Relaxed structures: SiSn

In SiSn, a fraction x of the Sn atoms was replaced by Ge. Every composition used one cell of 8 atoms with 4 of these sites, and the atoms and the lattice relaxed.

SiSn (F-43m), relaxed in PBE (VASP):
{"group": "F-43m", "cell": {"a": 6.068}, "sites": [["Si", "4d", 0.25, 0.25, 0.75], ["Sn", "4a", 0, 0, 0]]}

Si2SnGe (P-4m2), relaxed in PBE (VASP):
{"group": "P-4m2", "cell": {"a": 4.118, "c": 5.859}, "sites": [["Ge", "1a", 0, 0, 0], ["Si", "2g", 0, 0.5, 0.2317], ["Sn", "1c", 0.5, 0.5, 0.5]]}

Si2SnGe (P-4m2), relaxed in LDA (SIESTA):
{"group": "P-4m2", "cell": {"a": 4.058, "c": 5.772}, "sites": [["Ge", "1a", 0, 0, 0], ["Si", "2g", 0, 0.5, 0.2318], ["Sn", "1c", 0.5, 0.5, 0.5]]}

Si4SnGe3 (P-43m), relaxed in PBE (VASP):
{"group": "P-43m", "cell": {"a": 5.717}, "sites": [["Ge", "3d", 0, 0, 0.5], ["Si", "4e", 0.2412, 0.2412, 0.2412], ["Sn", "1b", 0.5, 0.5, 0.5]]}
